Relaxed structures: AlRhF6

A uniaxial stress strained AlRhF6 along [1-100]. Positive strain is tensile. The atoms and the rest of the lattice relaxed, so that the only stress is the imposed one.

AlRhF6 (R-3), relaxed in vdW-DF-C09 (SIESTA):
{"group": "R-3", "cell": {"a": 4.735, "c": 13.17}, "sites": [["Al", "3b", 0, 0, 0.5], ["F", "18f", 0.0026, 0.3196, 0.4203], ["Rh", "3a", 0, 0, 0]]}

AlRhF6 (R-3), -3% uniaxial strain along [1-100], relaxed in r2SCAN (our DFT code):
{"group": "P-1", "cell": {"a": 4.742, "b": 4.743, "c": 5.146, "alpha": 63.87, "beta": 63.51, "gamma": 61.54}, "sites": [["Al", "1h", 0.5, 0.5, 0.5], ["F", "2i", 0.1219, 0.4039, 0.737], ["F", "2i", 0.2655, 0.8753, 0.2658], ["F", "2i", 0.4064, 0.7383, 0.7398], ["Rh", "1a", 0, 0, 0]]}

AlRhF6 (R-3), -3% uniaxial strain along [1-100], relaxed in PBEsol (our DFT code):
{"group": "P-1", "cell": {"a": 4.775, "b": 4.776, "c": 5.145, "alpha": 63.61, "beta": 63.29, "gamma": 61.48}, "sites": [["Al", "1h", 0.5, 0.5, 0.5], ["F", "2i", 0.1241, 0.3994, 0.7376], ["F", "2i", 0.2638, 0.8734, 0.2648], ["F", "2i", 0.4017, 0.7398, 0.7405], ["Rh", "1a", 0, 0, 0]]}

AlRhF6 (R-3), -3% uniaxial strain along [1-100], relaxed in vdW-DF-C09 (SIESTA):
{"group": "P-1", "cell": {"a": 4.638, "b": 4.64, "c": 5.134, "alpha": 64.64, "beta": 64.22, "gamma": 61.85}, "sites": [["Al", "1h", 0.5, 0.5, 0.5], ["F", "2i", 0.099, 0.4238, 0.7389], ["F", "2i", 0.2646, 0.8972, 0.2656], ["F", "2i", 0.4259, 0.7404, 0.742], ["Rh", "1a", 0, 0, 0]]}

AlRhF6 (R-3), -1.5% uniaxial strain along [1-100], relaxed in r2SCAN (our DFT code):
{"group": "P-1", "cell": {"a": 4.796, "b": 4.796, "c": 5.165, "alpha": 62.97, "beta": 62.8, "gamma": 60.74}, "sites": [["Al", "1h", 0.5, 0.5, 0.5], ["F", "2i", 0.1243, 0.4018, 0.7373], ["F", "2i", 0.2648, 0.8744, 0.2639], ["F", "2i", 0.403, 0.7371, 0.7387], ["Rh", "1a", 0, 0, 0]]}

AlRhF6 (R-3), -1.5% uniaxial strain along [1-100], relaxed in PBEsol (our DFT code):
{"group": "P-1", "cell": {"a": 4.83, "b": 4.83, "c": 5.164, "alpha": 62.73, "beta": 62.58, "gamma": 60.72}, "sites": [["Al", "1h", 0.5, 0.5, 0.5], ["F", "2i", 0.1268, 0.3969, 0.7381], ["F", "2i", 0.2631, 0.872, 0.2631], ["F", "2i", 0.398, 0.7386, 0.7395], ["Rh", "1a", 0, 0, 0]]}

AlRhF6 (R-3), -1.5% uniaxial strain along [1-100], relaxed in vdW-DF-C09 (SIESTA):
{"group": "P-1", "cell": {"a": 4.687, "b": 4.69, "c": 5.151, "alpha": 63.51, "beta": 63.71, "gamma": 60.93}, "sites": [["Al", "1h", 0.5, 0.5, 0.5], ["F", "2i", 0.1018, 0.7365, 0.7366], ["F", "2i", 0.2612, 0.5758, 0.2593], ["F", "2i", 0.423, 0.1004, 0.7389], ["Rh", "1a", 0, 0, 0]]}

AlRhF6 (R-3), +1.5% uniaxial strain along [1-100], relaxed in r2SCAN (our DFT code):
{"group": "P-1", "cell": {"a": 4.854, "b": 4.906, "c": 5.159, "alpha": 90.18, "beta": 117.9, "gamma": 119.65}, "sites": [["Al", "1g", 0, 0.5, 0.5], ["F", "2i", 0.1318, 0.3952, 0.2605], ["F", "2i", 0.1346, 0.2646, 0.7383], ["F", "2i", 0.472, 0.8672, 0.737], ["Rh", "1a", 0, 0, 0]]}

AlRhF6 (R-3), +1.5% uniaxial strain along [1-100], relaxed in PBEsol (our DFT code):
{"group": "P-1", "cell": {"a": 4.891, "b": 4.942, "c": 5.158, "alpha": 90.17, "beta": 118.16, "gamma": 119.66}, "sites": [["Al", "1g", 0, 0.5, 0.5], ["F", "2i", 0.1279, 0.3898, 0.2597], ["F", "2i", 0.1301, 0.263, 0.7392], ["F", "2i", 0.4744, 0.8643, 0.7378], ["Rh", "1a", 0, 0, 0]]}

AlRhF6 (R-3), +1.5% uniaxial strain along [1-100], relaxed in vdW-DF-C09 (SIESTA):
{"group": "P-1", "cell": {"a": 4.725, "b": 4.787, "c": 5.14, "alpha": 90.24, "beta": 117.17, "gamma": 119.55}, "sites": [["Al", "1g", 0, 0.5, 0.5], ["F", "2i", 0.1585, 0.4198, 0.259], ["F", "2i", 0.1608, 0.2628, 0.7392], ["F", "2i", 0.4737, 0.8942, 0.7378], ["Rh", "1a", 0, 0, 0]]}

AlRhF6 (R-3), +3% uniaxial strain along [1-100], relaxed in r2SCAN (our DFT code):
{"group": "P-1", "cell": {"a": 4.86, "b": 4.962, "c": 5.134, "alpha": 90.36, "beta": 117.95, "gamma": 119.31}, "sites": [["Al", "1g", 0, 0.5, 0.5], ["F", "2i", 0.1282, 0.391, 0.2589], ["F", "2i", 0.132, 0.2651, 0.7389], ["F", "2i", 0.4704, 0.8614, 0.7363], ["Rh", "1a", 0, 0, 0]]}

AlRhF6 (R-3), +3% uniaxial strain along [1-100], relaxed in PBEsol (our DFT code):
{"group": "P-1", "cell": {"a": 4.899, "b": 4.999, "c": 5.134, "alpha": 90.33, "beta": 118.23, "gamma": 119.33}, "sites": [["Al", "1g", 0, 0.5, 0.5], ["F", "2i", 0.1239, 0.3854, 0.2581], ["F", "2i", 0.1274, 0.2636, 0.7399], ["F", "2i", 0.4728, 0.8584, 0.737], ["Rh", "1a", 0, 0, 0]]}

AlRhF6 (R-3), +3% uniaxial strain along [1-100], relaxed in vdW-DF-C09 (SIESTA):
{"group": "P-1", "cell": {"a": 4.718, "b": 4.838, "c": 5.111, "alpha": 90.41, "beta": 117.16, "gamma": 119.13}, "sites": [["Al", "1g", 0, 0.5, 0.5], ["F", "2i", 0.156, 0.4162, 0.2571], ["F", "2i", 0.1599, 0.2634, 0.7398], ["F", "2i", 0.4712, 0.8893, 0.7363], ["Rh", "1a", 0, 0, 0]]}

AlRhF6 (R-3), +3% uniaxial strain along [1-100], other dimensions held, relaxed in r2SCAN (our DFT code):
{"group": "P-1", "cell": {"a": 4.851, "b": 4.96, "c": 5.196, "alpha": 61.94, "beta": 62.18, "gamma": 60.73}, "sites": [["Al", "1h", 0.5, 0.5, 0.5], ["F", "2i", 0.1373, 0.7346, 0.7404], ["F", "2i", 0.2583, 0.6103, 0.2641], ["F", "2i", 0.392, 0.1375, 0.7378], ["Rh", "1a", 0, 0, 0]]}

AlRhF6 (R-3), +3% uniaxial strain along [1-100], other dimensions held, relaxed in PBEsol (our DFT code):
{"group": "P-1", "cell": {"a": 4.886, "b": 4.996, "c": 5.195, "alpha": 61.71, "beta": 61.95, "gamma": 60.73}, "sites": [["Al", "1h", 0.5, 0.5, 0.5], ["F", "2i", 0.1405, 0.7361, 0.7414], ["F", "2i", 0.2566, 0.6156, 0.2636], ["F", "2i", 0.3868, 0.1404, 0.7388], ["Rh", "1a", 0, 0, 0]]}

AlRhF6 (R-3), +3% uniaxial strain along [1-100], other dimensions held, relaxed in vdW-DF-C09 (SIESTA):
{"group": "P-1", "cell": {"a": 4.737, "b": 4.844, "c": 5.183, "alpha": 62.58, "beta": 62.8, "gamma": 60.73}, "sites": [["Al", "1h", 0.5, 0.5, 0.5], ["F", "2i", 0.1086, 0.7369, 0.7407], ["F", "2i", 0.2581, 0.5858, 0.2609], ["F", "2i", 0.4174, 0.1099, 0.7378], ["Rh", "1a", 0, 0, 0]]}
